Relaxed structures: TiS2

In TiS2, one Ti atom in 9 was replaced by Si, Re or Ir. All runs used one cell of 27 atoms, in which the atoms and the lattice relaxed.

TiS2 (P-3m1), relaxed in vdW-DF3-opt2 (Quantum ESPRESSO):
{"group": "P-3m1", "cell": {"a": 3.381, "c": 5.641}, "sites": [["S", "2d", "1/3", "2/3", 0.7469], ["Ti", "1a", 0, 0, 0]]}

Si substituting for Ti in TiS2 (P-3m1), 1 in 9, relaxed in r2SCAN+D3(BJ) (our DFT code):
{"group": "R-3m", "cell": {"a": 10.199, "c": 17.121}, "sites": [["S", "18h", 0.1064, 0.2128, 0.9218], ["S", "18h", 0.1107, 0.2215, 0.5845], ["S", "18h", 0.1111, 0.2222, 0.2507], ["Si", "3a", 0, 0, 0], ["Ti", "6c", 0, 0, 0.3348], ["Ti", "18f", 0, 0.3356, 0]]}

Si substituting for Ti in TiS2 (P-3m1), 1 in 9, relaxed in rVV10 (our DFT code):
{"group": "R-3m", "cell": {"a": 10.324, "c": 17.148}, "sites": [["S", "18h", 0.1071, 0.2141, 0.9211], ["S", "18h", 0.1107, 0.2213, 0.5835], ["S", "18h", 0.1109, 0.2219, 0.2498], ["Si", "3a", 0, 0, 0], ["Ti", "6c", 0, 0, 0.3353], ["Ti", "18f", 0, 0.3364, 0]]}

Si substituting for Ti in TiS2 (P-3m1), 1 in 9, relaxed in vdW-DF3-opt2 (Quantum ESPRESSO):
{"group": "R-3m", "cell": {"a": 10.166, "c": 16.928}, "sites": [["S", "18h", 0.1073, 0.2147, 0.9198], ["S", "18h", 0.1107, 0.2215, 0.5823], ["S", "18h", 0.1109, 0.2219, 0.2486], ["Si", "3a", 0, 0, 0], ["Ti", "6c", 0, 0, 0.335], ["Ti", "18f", 0, 0.3364, 0]]}

Si substituting for Ti in TiS2 (P-3m1), 1 in 9, relaxed in HSE06+D3(BJ) (our DFT code):
{"group": "R-3m", "cell": {"a": 10.059, "c": 16.651}, "sites": [["S", "18h", 0.1063, 0.2127, 0.9193], ["S", "18h", 0.1111, 0.2221, 0.2487], ["S", "18h", 0.1111, 0.2222, 0.5821], ["Si", "3a", 0, 0, 0], ["Ti", "6c", 0, 0, 0.3356], ["Ti", "18f", 0, 0.3352, 0]]}

Re substituting for Ti in TiS2 (P-3m1), 1 in 9, relaxed in r2SCAN+D3(BJ) (our DFT code):
{"group": "R-3m", "cell": {"a": 10.087, "c": 17.186}, "sites": [["Re", "3a", 0, 0, 0], ["S", "18h", 0.1094, 0.5547, 0.2505], ["S", "18h", 0.1094, 0.2188, 0.9157], ["S", "18h", 0.1108, 0.5554, 0.9179], ["Ti", "6c", 0, 0, 0.3332], ["Ti", "18f", 0, 0.3302, 0]]}

Re substituting for Ti in TiS2 (P-3m1), 1 in 9, relaxed in rVV10 (our DFT code):
{"group": "R-3m", "cell": {"a": 10.207, "c": 17.29}, "sites": [["Re", "3a", 0, 0, 0], ["S", "18h", 0.1094, 0.5547, 0.2499], ["S", "18h", 0.1097, 0.2195, 0.9149], ["S", "18h", 0.1109, 0.5555, 0.9173], ["Ti", "6c", 0, 0, 0.3332], ["Ti", "18f", 0, 0.3303, 0]]}

Re substituting for Ti in TiS2 (P-3m1), 1 in 9, relaxed in vdW-DF3-opt2 (Quantum ESPRESSO):
{"group": "R-3m", "cell": {"a": 10.021, "c": 17.056}, "sites": [["Re", "3a", 0, 0, 0], ["S", "18h", 0.1093, 0.5546, 0.2484], ["S", "18h", 0.1097, 0.2195, 0.9133], ["S", "18h", 0.1109, 0.5555, 0.9159], ["Ti", "6c", 0, 0, 0.3334], ["Ti", "18f", 0, 0.3297, 0]]}

Re substituting for Ti in TiS2 (P-3m1), 1 in 9, relaxed in HSE06+D3(BJ) (our DFT code):
{"group": "R-3m", "cell": {"a": 9.935, "c": 16.565}, "sites": [["Re", "3a", 0, 0, 0], ["S", "18h", 0.1093, 0.5546, 0.2475], ["S", "18h", 0.1097, 0.2194, 0.9124], ["S", "18h", 0.1108, 0.5554, 0.9149], ["Ti", "6c", 0, 0, 0.3335], ["Ti", "18f", 0, 0.3301, 0]]}

Ir substituting for Ti in TiS2 (P-3m1), 1 in 9, relaxed in r2SCAN+D3(BJ) (our DFT code) (doubtful):
{"group": "R-3m", "cell": {"a": 10.105, "c": 17.198}, "sites": [["Ir", "3a", 0, 0, 0], ["S", "18h", 0.1097, 0.5549, 0.2508], ["S", "18h", 0.1098, 0.2196, 0.9155], ["S", "18h", 0.1101, 0.5551, 0.9185], ["Ti", "6c", 0, 0, 0.3314], ["Ti", "18f", 0, 0.3273, 0]]}

Ir substituting for Ti in TiS2 (P-3m1), 1 in 9, relaxed in rVV10 (our DFT code):
{"group": "R-3m", "cell": {"a": 10.237, "c": 17.22}, "sites": [["Ir", "3a", 0, 0, 0], ["S", "18h", 0.1094, 0.5547, 0.25], ["S", "18h", 0.1103, 0.5552, 0.9179], ["S", "18h", 0.1104, 0.2207, 0.9142], ["Ti", "6c", 0, 0, 0.3314], ["Ti", "18f", 0, 0.327, 0]]}

Ir substituting for Ti in TiS2 (P-3m1), 1 in 9, relaxed in vdW-DF3-opt2 (Quantum ESPRESSO):
{"group": "R-3m", "cell": {"a": 10.054, "c": 17.01}, "sites": [["Ir", "3a", 0, 0, 0], ["S", "18h", 0.109, 0.5545, 0.2486], ["S", "18h", 0.1101, 0.2201, 0.9127], ["S", "18h", 0.1103, 0.5551, 0.9169], ["Ti", "6c", 0, 0, 0.332], ["Ti", "18f", 0, 0.3264, 0]]}
